Relaxed structures: In2AlP2As

In In2AlP2As, every P atom was replaced by N or Sb. Each began in the structure of In2AlP2As, and the atoms and the lattice relaxed within its symmetry.

In2AlN2As (Imm2), relaxed in LDA (CP2K):
{"group": "Imm2", "cell": {"a": 3.651, "b": 10.513, "c": 5.25}, "sites": [["Al", "2b", 0, 0.5, 0.073], ["As", "2a", 0, 0, 0.281], ["In", "4d", 0, 0.1859, 0.9624], ["N", "4d", 0, 0.3416, 0.2355]]}

In2AlSb2As (Imm2), relaxed in PBEsol (VASP):
{"group": "Imm2", "cell": {"a": 4.404, "b": 13.29, "c": 6.225}, "sites": [["Al", "2b", 0, 0.5, 0.0221], ["As", "2a", 0, 0, 0.7253], ["In", "4d", 0, 0.1565, 0.988], ["Sb", "4d", 0, 0.3406, 0.7633]]}
